Relaxed structures: SnGe8Si3

In SnGe8Si3, one Ge atom in 24 (site 4 of 5) was replaced by Ga, Sb or Pb. All runs used one cell of 36 atoms, in which the atoms and the lattice relaxed.

SnGe8Si3 (C2), relaxed in r2SCAN (VASP):
{"group": "C2", "cell": {"a": 5.679, "b": 17.031, "c": 5.679, "beta": 90.06}, "sites": [["Ge", "2a", 0, 0.1668, 0], ["Ge", "2a", 0, 0.4961, 0], ["Ge", "4c", 0.2368, 0.0782, 0.757], ["Ge", "4c", 0.2399, 0.2564, 0.2368], ["Ge", "4c", 0.2463, 0.9153, 0.2596], ["Si", "2a", 0, 0.8369, 0], ["Si", "2b", 0, 0.3343, 0.5], ["Si", "2b", 0, 0.9982, 0.5], ["Sn", "2b", 0, 0.6677, 0.5]]}

SnGe8Si3 (C2), relaxed in PBEsol (GPAW):
{"group": "C2", "cell": {"a": 5.686, "b": 17.04, "c": 5.687, "beta": 90.07}, "sites": [["Ge", "2a", 0, 0.1667, 0], ["Ge", "2a", 0, 0.4961, 0], ["Ge", "4c", 0.2375, 0.0783, 0.7569], ["Ge", "4c", 0.2403, 0.2563, 0.2369], ["Ge", "4c", 0.2466, 0.9153, 0.2597], ["Si", "2a", 0, 0.837, 0], ["Si", "2b", 0, 0.3341, 0.5], ["Si", "2b", 0, 0.9984, 0.5], ["Sn", "2b", 0, 0.6678, 0.5]]}

Ga substituting for Ge (site 4 of 5) in SnGe8Si3 (C2), 1 in 24, relaxed in r2SCAN (VASP):
36
Lattice="5.6702 0 -5.6598 -2.8433 -8.5421 -5.668 -2.8433 8.5421 -5.668" pbc="T T T"
Si -0.014 -0.049 -14.163
Ge -1.426 -1.436 -12.79
Ge 1.464 -4.159 -12.658
Ge 1.328 1.33 -12.717
Si -0.019 -2.774 -11.347
Ga -2.849 -0.056 -11.333
Ge 2.82 -0.066 -11.335
Ge -0.009 2.846 -11.318
Ge -1.485 -4.148 -9.992
Ge -1.351 1.307 -9.974
Ge 1.352 4.383 -10
Ge 1.488 -7.212 -9.941
Ge -4.271 -1.436 -9.877
Ge 1.386 -1.448 -9.859
Sn -0.036 -5.686 -8.494
Si -2.862 -2.824 -8.5
Si 2.83 -2.837 -8.495
Si -0.002 -0.015 -8.494
Sn -2.818 2.857 -8.505
Sn 2.83 2.874 -8.495
Si 0.008 5.718 -8.498
Ge -1.404 -1.445 -7.14
Ge 4.274 -1.448 -7.131
Ge -1.504 -7.235 -7.024
Ge 1.465 -4.174 -7.008
Ge 1.348 1.336 -7.031
Ge -1.369 4.394 -7.007
Ge -2.845 -5.696 -5.681
Si -0.005 -2.791 -5.665
Ge 2.839 -0.066 -5.656
Ge -0.005 2.856 -5.665
Si -2.836 5.768 -5.652
Ge -1.476 -4.174 -4.323
Ge -1.359 1.336 -4.299
Ge 1.393 -1.445 -4.19
Si -0.009 -0.015 -2.836

Ga substituting for Ge (site 4 of 5) in SnGe8Si3 (C2), 1 in 24, relaxed in PBEsol (GPAW):
36
Lattice="5.6763 0 -5.6677 -2.8473 -8.5501 -5.6769 -2.8473 8.5501 -5.6769" pbc="T T T"
Si -0.015 -0.047 -14.185
Ge -1.428 -1.439 -12.813
Ge 1.464 -4.168 -12.676
Ge 1.33 1.334 -12.738
Si -0.018 -2.773 -11.364
Ga -2.853 -0.062 -11.351
Ge 2.82 -0.066 -11.353
Ge -0.012 2.847 -11.335
Si 2.835 5.777 -11.328
Ge 1.487 -7.216 -9.954
Ge -1.485 -4.153 -10.007
Ge -1.357 1.311 -9.986
Ge 1.353 4.382 -10.016
Ge -4.278 -1.439 -9.889
Ge 1.388 -1.448 -9.873
Sn -0.038 -5.688 -8.508
Si -2.866 -2.83 -8.511
Si 2.832 -2.843 -8.508
Si -0.001 -0.012 -8.505
Sn -2.822 2.862 -8.516
Sn 2.832 2.879 -8.508
Si 0.007 5.72 -8.513
Ge -1.408 -1.446 -7.152
Ge 4.276 -1.448 -7.143
Ge -1.502 -7.24 -7.039
Ge 1.464 -4.182 -7.019
Ge 1.354 1.34 -7.04
Ge -1.374 4.397 -7.018
Ge -2.847 -5.703 -5.689
Si -0.006 -2.791 -5.674
Ge 2.844 -0.066 -5.662
Ge -0.006 2.86 -5.674
Ge -1.476 -4.182 -4.329
Ge -1.366 1.34 -4.308
Ge 1.396 -1.446 -4.196
Si -0.011 -0.012 -2.843

Sb substituting for Ge (site 4 of 5) in SnGe8Si3 (C2), 1 in 24, relaxed in r2SCAN (VASP):
36
Lattice="5.7529 0 -5.7437 -2.8449 -8.5303 -5.712 -2.8449 8.5303 -5.712" pbc="T T T"
Si 0.053 -0.009 -14.306
Ge -1.27 -1.533 -13.021
Ge 1.53 -4.161 -12.805
Ge 1.411 1.324 -12.833
Ge 0.063 2.862 -11.467
Si 2.886 5.731 -11.462
Ge 2.887 -5.668 -11.434
Si 0.064 -2.799 -11.439
Sb -2.824 -0.068 -11.435
Ge 1.539 -7.207 -10.068
Ge -1.463 -4.14 -10.101
Ge 1.42 4.37 -10.096
Ge 1.455 -1.442 -9.966
Ge -1.218 1.434 -9.947
Ge -4.378 -1.533 -9.849
Sn 0.05 -5.64 -8.613
Si 2.898 -2.83 -8.594
Si 0.059 -0.052 -8.555
Sn 2.898 2.847 -8.594
Si 0.02 5.676 -8.612
Si -2.822 -2.854 -8.546
Sn -2.853 2.89 -8.544
Ge -1.585 -7.096 -7.21
Ge -1.385 -1.443 -7.197
Ge 4.34 -1.442 -7.223
Ge 1.515 -4.139 -7.081
Ge 1.391 1.336 -7.106
Ge -1.34 4.39 -7.057
Si 0.021 -2.783 -5.723
Ge -2.844 -0.076 -5.712
Ge 2.886 -0.076 -5.733
Ge 0.021 2.839 -5.723
Ge -1.473 -4.139 -4.364
Ge -1.349 1.336 -4.339
Ge 1.427 -1.443 -4.248
Si -0.017 -0.052 -2.89

Sb substituting for Ge (site 4 of 5) in SnGe8Si3 (C2), 1 in 24, relaxed in PBEsol (GPAW):
36
Lattice="5.76 0 -5.7529 -2.8454 -8.5396 -5.7182 -2.8454 8.5396 -5.7182" pbc="T T T"
Si 0.058 -0.001 -14.324
Ge -1.27 -1.534 -13.034
Ge 1.534 -4.167 -12.823
Ge 1.424 1.329 -12.849
Ge 0.067 2.864 -11.483
Si 2.893 5.738 -11.481
Ge 2.894 -5.676 -11.448
Si 0.068 -2.802 -11.45
Sb -2.822 -0.071 -11.448
Ge 1.537 -7.21 -10.082
Ge -1.461 -4.148 -10.112
Ge 1.427 4.372 -10.107
Ge 1.462 -1.443 -9.978
Ge -1.223 1.436 -9.962
Ge -4.375 -1.534 -9.862
Sn 0.054 -5.645 -8.622
Si -2.82 -2.86 -8.555
Si 2.903 -2.837 -8.606
Si 0.061 -0.052 -8.567
Sn -2.853 2.894 -8.555
Sn 2.903 2.851 -8.606
Si 0.02 5.68 -8.622
Ge -1.577 -7.103 -7.216
Ge -1.386 -1.443 -7.205
Ge 4.344 -1.443 -7.234
Ge 1.517 -4.145 -7.091
Ge 1.398 1.341 -7.118
Ge -1.338 4.391 -7.065
Si 0.023 -2.784 -5.73
Ge -2.843 -0.078 -5.717
Ge 2.889 -0.078 -5.743
Ge 0.023 2.839 -5.73
Ge -1.471 -4.145 -4.368
Ge 1.432 -1.443 -4.255
Ge -1.351 1.341 -4.342
Si -0.015 -0.052 -2.892

Pb substituting for Ge (site 4 of 5) in SnGe8Si3 (C2), 1 in 24, relaxed in r2SCAN (VASP):
36
Lattice="5.718 0 -5.7132 -2.8559 -8.5573 -5.7101 -2.8559 8.5573 -5.7101" pbc="T T T"
Si 0.005 -0.046 -14.278
Ge -1.333 -1.539 -12.995
Ge 1.353 1.322 -12.824
Ge 1.488 -4.182 -12.75
Ge 2.835 -5.695 -11.409
Si 0.01 -2.796 -11.436
Ge 2.849 -0.07 -11.436
Pb -2.854 -0.045 -11.421
Ge 0.031 2.863 -11.437
Si 2.856 5.762 -11.409
Ge -1.487 -4.151 -10.088
Ge 1.378 4.375 -10.096
Ge 1.513 -7.236 -10.022
Ge 1.411 -1.45 -9.943
Ge -1.233 1.441 -9.922
Ge -4.375 -1.539 -9.848
Sn 0.002 -5.66 -8.601
Si 2.861 -2.84 -8.568
Sn 2.861 2.876 -8.568
Si 0.002 5.693 -8.597
Si -2.854 -2.865 -8.535
Si 0.044 -0.027 -8.528
Sn -2.854 2.897 -8.532
Ge -1.619 -7.116 -7.21
Ge 4.311 -1.45 -7.192
Ge -1.405 -1.449 -7.192
Ge 1.485 -4.175 -7.064
Ge 1.387 1.34 -7.073
Ge -1.364 4.407 -7.044
Si 0.002 -2.792 -5.711
Ge 2.873 -0.07 -5.699
Ge 0.002 2.854 -5.711
Ge -1.481 -4.175 -4.358
Ge -1.383 1.34 -4.35
Ge 1.409 -1.449 -4.23
Si -0.04 -0.027 -2.894

Pb substituting for Ge (site 4 of 5) in SnGe8Si3 (C2), 1 in 24, relaxed in PBEsol (GPAW):
36
Lattice="5.7227 0 -5.7204 -2.858 -8.5582 -5.717 -2.858 8.5582 -5.717" pbc="T T T"
Si 0.006 -0.04 -14.295
Ge -1.336 -1.536 -13.009
Ge 1.488 -4.186 -12.764
Ge 1.36 1.324 -12.841
Ge 0.031 2.86 -11.453
Ge 2.838 -5.699 -11.421
Si 0.011 -2.793 -11.448
Ge 2.852 -0.071 -11.45
Pb -2.856 -0.046 -11.435
Si 2.859 5.765 -11.426
Ge -1.489 -4.153 -10.1
Ge 1.381 4.373 -10.109
Ge 1.509 -7.234 -10.033
Ge 1.414 -1.451 -9.954
Ge -4.375 -1.536 -9.861
Ge -1.242 1.44 -9.935
Sn 0.003 -5.657 -8.612
Si 2.864 -2.845 -8.578
Sn 2.864 2.879 -8.578
Si 0.002 5.69 -8.609
Si -2.856 -2.868 -8.544
Si 0.044 -0.027 -8.538
Sn -2.856 2.902 -8.541
Ge -1.612 -7.118 -7.218
Ge 4.313 -1.451 -7.202
Ge -1.407 -1.449 -7.2
Ge 1.485 -4.178 -7.073
Ge 1.391 1.343 -7.084
Ge -1.364 4.406 -7.053
Si 0.002 -2.79 -5.718
Ge 2.875 -0.071 -5.707
Ge 0.002 2.852 -5.718
Ge -1.48 -4.178 -4.364
Ge -1.387 1.343 -4.353
Ge 1.412 -1.449 -4.236
Si -0.04 -0.027 -2.898
